Relaxed structures: ZnAlNO

In ZnAlNO, one O atom in 8 was replaced by Cl or As. All runs used one cell of 32 atoms, in which the atoms and the lattice relaxed.

ZnAlNO (Pmc21), relaxed in r2SCAN+rVV10:
{"group": "Pmc2_1", "cell": {"a": 3.139, "b": 5.501, "c": 5.075}, "sites": [["Al", "2b", 0.5, 0.3351, 0.5135], ["N", "2a", 0, 0.1898, 0.6162], ["O", "2b", 0.5, 0.3604, 0.1548], ["Zn", "2a", 0, 0.1507, 0.0012]]}

Cl substituting for O in ZnAlNO (Pmc21), 1 in 8, relaxed in r2SCAN:
32
Lattice="0 5.6284 -5.2237 0 -5.6023 -5.1956 -6.3372 0.0131 -5.2096" pbc="T T T"
Al -4.753 1.891 -12.562
O -4.753 -1.96 -12.267
Al -4.753 -1.534 -10.523
Zn -3.127 0.914 -10.339
Al -4.753 3.792 -10.289
N -3.155 -1.01 -9.829
Cl -4.753 -3.683 -9.651
O -4.753 2.094 -9.588
O -1.546 2.06 -9.595
Zn -3.113 4.828 -7.851
Zn -6.326 -0.845 -7.846
Zn -3.18 -0.845 -7.846
Zn -0.055 -0.787 -7.837
Al -4.753 1.921 -7.753
Al -1.569 1.921 -7.756
Al -1.6 -3.694 -7.742
N -3.156 1.081 -7.285
N -3.135 -4.543 -7.116
N -0.034 1.073 -7.13
O -1.589 -2.027 -6.985
O -1.58 3.588 -6.999
O -4.753 -2.002 -6.898
Zn -0.272 -4.944 -5.382
Zn -2.897 0.671 -5.396
Al -1.605 3.71 -5.16
Al -1.564 -1.906 -5.146
Zn -0.041 0.901 -5.129
N -3.128 -1.082 -4.586
N -0.014 -1.023 -4.619
N -0.041 4.534 -4.6
O -1.622 2.047 -4.385
N -0.012 1.068 -2.075

Cl substituting for O in ZnAlNO (Pmc21), 1 in 8, relaxed in PBEsol:
32
Lattice="0 5.6052 -5.2274 0 -5.5847 -5.2052 -6.3415 0.0103 -5.2163" pbc="T T T"
Al -4.756 1.878 -12.571
O -4.756 -1.952 -12.291
Al -4.756 -1.521 -10.541
Zn -3.125 0.906 -10.359
Al -4.756 3.777 -10.298
N -3.155 -1.005 -9.832
Cl -4.756 -3.675 -9.664
O -1.546 2.037 -9.611
O -4.756 2.067 -9.606
Zn -6.331 -0.848 -7.859
Zn -3.181 -0.848 -7.859
Zn -0.054 -0.791 -7.85
Zn -3.116 4.804 -7.861
Al -1.601 -3.689 -7.755
Al -4.756 1.903 -7.761
Al -1.57 1.906 -7.766
N -3.158 1.064 -7.285
N -3.136 -4.54 -7.123
N -0.035 1.055 -7.134
O -1.591 -2.013 -7.001
O -1.58 3.582 -7.012
O -4.756 -1.981 -6.913
Zn -0.263 -4.926 -5.39
Zn -2.908 0.669 -5.401
Al -1.565 -1.898 -5.156
Al -1.606 3.697 -5.167
Zn -0.045 0.896 -5.143
N -3.129 -1.074 -4.582
N -0.016 -1.015 -4.616
N -0.041 4.521 -4.594
O -1.625 2.027 -4.395
N -0.013 1.054 -2.069

Cl substituting for O in ZnAlNO (Pmc21), 1 in 8, relaxed in r2SCAN+rVV10:
32
Lattice="0 5.6118 -5.2118 0 -5.5872 -5.1852 -6.3246 0.0123 -5.1985" pbc="T T T"
Al -4.743 1.884 -12.538
O -4.743 -1.953 -12.244
Al -4.743 -1.529 -10.501
Zn -3.123 0.913 -10.314
Al -4.743 3.783 -10.267
N -3.148 -1.008 -9.806
Cl -4.743 -3.676 -9.634
O -4.743 2.085 -9.57
O -1.542 2.051 -9.576
Zn -6.312 -0.847 -7.826
Zn -3.174 -0.847 -7.826
Zn -0.056 -0.789 -7.818
Zn -3.106 4.81 -7.832
Al -1.597 -3.686 -7.727
Al -4.743 1.914 -7.736
Al -1.565 1.914 -7.74
N -3.15 1.076 -7.269
N -3.128 -4.533 -7.1
N -0.034 1.067 -7.113
O -1.586 -2.019 -6.973
O -1.576 3.58 -6.986
O -4.743 -1.993 -6.888
Zn -0.276 -4.928 -5.369
Zn -2.886 0.671 -5.383
Al -1.56 -1.9 -5.137
Zn -0.039 0.901 -5.115
Al -1.602 3.699 -5.15
N -3.121 -1.079 -4.575
N -0.014 -1.02 -4.607
N -0.041 4.521 -4.588
O -1.62 2.039 -4.378
N -0.012 1.064 -2.07

As substituting for O in ZnAlNO (Pmc21), 1 in 8, spin-polarized, relaxed in r2SCAN:
32
Lattice="0 5.6572 -5.2372 0 -5.6119 -5.1882 -6.3113 0.0227 -5.2127" pbc="T T T"
O -4.734 -1.872 -12.347
Al -4.734 -1.56 -10.536
Zn -3.073 0.968 -10.298
Al -4.734 3.806 -10.263
N -3.14 -0.938 -9.849
As -4.734 -3.708 -9.685
O -4.734 2.113 -9.578
O -1.515 2.102 -9.586
Zn -6.281 -0.866 -7.875
Zn -3.186 -0.866 -7.875
Zn -0.05 -0.72 -7.851
Zn -3.106 4.915 -7.876
Al -1.542 1.94 -7.758
Al -1.614 -3.695 -7.734
Al -4.734 1.962 -7.732
Al -4.734 -3.725 -7.37
N -3.13 1.071 -7.344
N -0.045 1.093 -7.057
N -3.11 -4.541 -7.033
O -1.583 -2.02 -6.988
O -1.573 3.615 -7.013
O -4.734 -1.973 -6.852
Zn -3.015 0.612 -5.451
Zn -0.14 -5.023 -5.426
Al -1.631 3.726 -5.168
Al -1.525 -1.909 -5.143
Zn -0.083 0.946 -5.085
N -3.091 -1.121 -4.57
N -0.016 -0.961 -4.637
N -0.065 4.513 -4.594
O -1.641 2.08 -4.374
N -0.026 1.048 -2.132

As substituting for O in ZnAlNO (Pmc21), 1 in 8, spin-polarized, relaxed in PBEsol:
32
Lattice="0 5.639 -5.2379 0 -5.5953 -5.1904 -6.3175 0.0219 -5.2141" pbc="T T T"
O -4.738 -1.858 -12.359
Al -4.738 -1.548 -10.542
Zn -3.079 0.967 -10.304
Al -4.738 3.8 -10.261
N -3.144 -0.929 -9.841
As -4.738 -3.706 -9.699
O -4.738 2.096 -9.581
O -1.511 2.083 -9.597
Zn -6.285 -0.867 -7.875
Zn -3.191 -0.867 -7.875
Zn -0.052 -0.717 -7.858
Zn -3.107 4.9 -7.882
Al -1.54 1.929 -7.763
Al -1.619 -3.688 -7.739
Al -4.738 1.95 -7.723
Al -4.738 -3.714 -7.376
N -3.13 1.058 -7.34
N -0.044 1.08 -7.055
N -3.115 -4.537 -7.031
O -1.584 -2.006 -6.997
O -1.575 3.611 -7.021
O -4.738 -1.954 -6.858
Zn -0.152 -5.006 -5.425
Zn -3.007 0.611 -5.449
Al -1.638 3.715 -5.171
Al -1.521 -1.902 -5.148
Zn -0.08 0.945 -5.09
N -3.089 -1.116 -4.564
N -0.015 -0.951 -4.627
N -0.07 4.501 -4.587
O -1.647 2.061 -4.382
N -0.029 1.037 -2.126

As substituting for O in ZnAlNO (Pmc21), 1 in 8, spin-polarized, relaxed in r2SCAN+rVV10:
32
Lattice="0 5.641 -5.2244 0 -5.5953 -5.1751 -6.2992 0.0228 -5.1998" pbc="T T T"
O -4.724 -1.862 -12.32
Al -4.724 -1.554 -10.511
Zn -3.073 0.969 -10.267
Al -4.724 3.8 -10.237
N -3.134 -0.935 -9.823
As -4.724 -3.703 -9.665
O -4.724 2.106 -9.556
O -1.505 2.091 -9.568
Zn -6.267 -0.867 -7.851
Zn -3.182 -0.867 -7.851
Zn -3.097 4.9 -7.854
Zn -0.053 -0.718 -7.829
Al -1.613 -3.684 -7.717
Al -1.537 1.934 -7.741
Al -4.724 1.956 -7.71
Al -4.724 -3.714 -7.353
N -3.122 1.068 -7.328
N -3.105 -4.527 -7.012
O -1.579 -2.01 -6.975
N -0.045 1.091 -7.037
O -1.57 3.608 -7
O -4.724 -1.962 -6.837
Zn -0.155 -5.004 -5.41
Zn -2.994 0.614 -5.434
Al -1.63 3.715 -5.157
Al -1.519 -1.903 -5.133
Zn -0.077 0.946 -5.067
N -3.082 -1.119 -4.557
N -0.015 -0.957 -4.623
N -0.068 4.499 -4.581
O -1.644 2.068 -4.369
N -0.027 1.045 -2.128
